Relaxed structures: ScZnAlO4

In ScZnAlO4, every Al atom was replaced by Ga or In. Each began in the structure of ScZnAlO4, and the atoms and the lattice relaxed within its symmetry.

ScZnGaO4 (R3m), relaxed in LDA (VASP):
{"group": "R3m", "cell": {"a": 3.242, "c": 25.258}, "sites": [["Ga", "3a", 0, 0, 0.7861], ["O", "3a", 0, 0, 0.1185], ["O", "3a", 0, 0, 0.2976], ["O", "3a", 0, 0, 0.7092], ["O", "3a", 0, 0, 0.8636], ["Sc", "3a", 0, 0, 0.0039], ["Zn", "3a", 0, 0, 0.2212]]}

ScZnInO4 (R3m), relaxed in LDA (VASP):
{"group": "R3m", "cell": {"a": 3.41, "c": 25.573}, "sites": [["In", "3a", 0, 0, 0.2152], ["O", "3a", 0, 0, 0.1284], ["O", "3a", 0, 0, 0.2973], ["O", "3a", 0, 0, 0.7027], ["O", "3a", 0, 0, 0.873], ["Sc", "3a", 0, 0, 0.0037], ["Zn", "3a", 0, 0, 0.7797]]}

ScZnGaO4 (R3m), held on the lattice of ScZnAlO4, relaxed in LDA (VASP):
{"group": "R3m", "cell": {"a": 3.189, "c": 25.037}, "sites": [["Ga", "3a", 0, 0, 0.7862], ["O", "3a", 0, 0, 0.1185], ["O", "3a", 0, 0, 0.2973], ["O", "3a", 0, 0, 0.7093], ["O", "3a", 0, 0, 0.8636], ["Sc", "3a", 0, 0, 0.0037], ["Zn", "3a", 0, 0, 0.2214]]}
